Relaxed structures: GeSi4C

In GeSi4C, every Si atom was replaced by Sn or Pb. Each began in the structure of GeSi4C, and the atoms and the lattice relaxed within its symmetry.

GeSi4C (P3m1), relaxed in PBEsol (Quantum ESPRESSO):
{"group": "P3m1", "cell": {"a": 3.598, "c": 9.102}, "sites": [["C", "1a", 0, 0, 0.4187], ["Ge", "1a", 0, 0, 0.1978], ["Si", "1b", "1/3", "2/3", 0.4764], ["Si", "1b", "1/3", "2/3", 0.7338], ["Si", "1c", "2/3", "1/3", 0.0894], ["Si", "1c", "2/3", "1/3", 0.8338]]}

GeSi4C (P3m1), relaxed in optB88-vdW (VASP):
{"group": "P3m1", "cell": {"a": 3.663, "c": 9.134}, "sites": [["C", "1a", 0, 0, 0.4191], ["Ge", "1a", 0, 0, 0.1949], ["Si", "1b", "1/3", "2/3", 0.4782], ["Si", "1b", "1/3", "2/3", 0.7364], ["Si", "1c", "2/3", "1/3", 0.0891], ["Si", "1c", "2/3", "1/3", 0.8323]]}

GeSi4C (P3m1), relaxed in LAK (VASP):
{"group": "P3m1", "cell": {"a": 3.664, "c": 9.112}, "sites": [["C", "1a", 0, 0, 0.4178], ["Ge", "1a", 0, 0, 0.1932], ["Si", "1b", "1/3", "2/3", 0.4795], ["Si", "1b", "1/3", "2/3", 0.7376], ["Si", "1c", "2/3", "1/3", 0.0895], ["Si", "1c", "2/3", "1/3", 0.8324]]}

GeSi4C (P3m1), relaxed in vdW-DF-cx (SIESTA):
{"group": "P3m1", "cell": {"a": 3.651, "c": 9.169}, "sites": [["C", "1a", 0, 0, 0.4189], ["Ge", "1a", 0, 0, 0.1966], ["Si", "1b", "1/3", "2/3", 0.4767], ["Si", "1b", "1/3", "2/3", 0.7347], ["Si", "1c", "2/3", "1/3", 0.0897], ["Si", "1c", "2/3", "1/3", 0.8334]]}

GeSn4C (P3m1), unstable to distortion according to a learned potential, relaxed in PBEsol (Quantum ESPRESSO):
{"group": "P3m1", "cell": {"a": 4.13, "c": 10.559}, "sites": [["C", "1a", 0, 0, 0.4003], ["Ge", "1a", 0, 0, 0.2118], ["Sn", "1b", "1/3", "2/3", 0.4522], ["Sn", "1b", "1/3", "2/3", 0.7219], ["Sn", "1c", "2/3", "1/3", 0.114], ["Sn", "1c", "2/3", "1/3", 0.8497]]}

GeSn4C (P3m1), unstable to distortion according to a learned potential, relaxed in LAK (VASP):
{"group": "P3m1", "cell": {"a": 4.277, "c": 10.735}, "sites": [["C", "1a", 0, 0, 0.3978], ["Ge", "1a", 0, 0, 0.209], ["Sn", "1b", "1/3", "2/3", 0.4552], ["Sn", "1b", "1/3", "2/3", 0.7269], ["Sn", "1c", "2/3", "1/3", 0.1143], ["Sn", "1c", "2/3", "1/3", 0.8468]]}

GeSn4C (P3m1), unstable to distortion according to a learned potential, relaxed in vdW-DF-cx (SIESTA):
{"group": "P3m1", "cell": {"a": 4.197, "c": 10.678}, "sites": [["C", "1a", 0, 0, 0.4005], ["Ge", "1a", 0, 0, 0.2109], ["Sn", "1b", "1/3", "2/3", 0.4531], ["Sn", "1b", "1/3", "2/3", 0.7228], ["Sn", "1c", "2/3", "1/3", 0.1137], ["Sn", "1c", "2/3", "1/3", 0.849]]}

GePb4C (P3m1), unstable to distortion according to a learned potential, relaxed in PBEsol (Quantum ESPRESSO):
{"group": "P3m1", "cell": {"a": 3.561, "c": 14.378}, "sites": [["C", "1a", 0, 0, 0.3857], ["Ge", "1a", 0, 0, 0.2559], ["Pb", "1b", "1/3", "2/3", 0.4556], ["Pb", "1b", "1/3", "2/3", 0.6795], ["Pb", "1c", "2/3", "1/3", 0.1021], ["Pb", "1c", "2/3", "1/3", 0.8712]]}

GePb4C (P3m1), unstable to distortion according to a learned potential, relaxed in optB88-vdW (VASP):
{"group": "P3m1", "cell": {"a": 3.632, "c": 14.703}, "sites": [["C", "1a", 0, 0, 0.3849], ["Ge", "1a", 0, 0, 0.2567], ["Pb", "1b", "1/3", "2/3", 0.4562], ["Pb", "1b", "1/3", "2/3", 0.681], ["Pb", "1c", "2/3", "1/3", 0.1006], ["Pb", "1c", "2/3", "1/3", 0.8705]]}

GePb4C (P3m1), unstable to distortion according to a learned potential, relaxed in LAK (VASP):
{"group": "P3m1", "cell": {"a": 3.759, "c": 15.262}, "sites": [["C", "1a", 0, 0, 0.379], ["Ge", "1a", 0, 0, 0.2572], ["Pb", "1b", "1/3", "2/3", 0.4469], ["Pb", "1b", "1/3", "2/3", 0.6834], ["Pb", "1c", "2/3", "1/3", 0.1191], ["Pb", "1c", "2/3", "1/3", 0.8643]]}

GePb4C (P3m1), unstable to distortion according to a learned potential, relaxed in vdW-DF-cx (SIESTA):
{"group": "P3m1", "cell": {"a": 3.617, "c": 14.501}, "sites": [["C", "1a", 0, 0, 0.386], ["Ge", "1a", 0, 0, 0.2552], ["Pb", "1b", "1/3", "2/3", 0.4566], ["Pb", "1b", "1/3", "2/3", 0.6786], ["Pb", "1c", "2/3", "1/3", 0.1014], ["Pb", "1c", "2/3", "1/3", 0.8722]]}
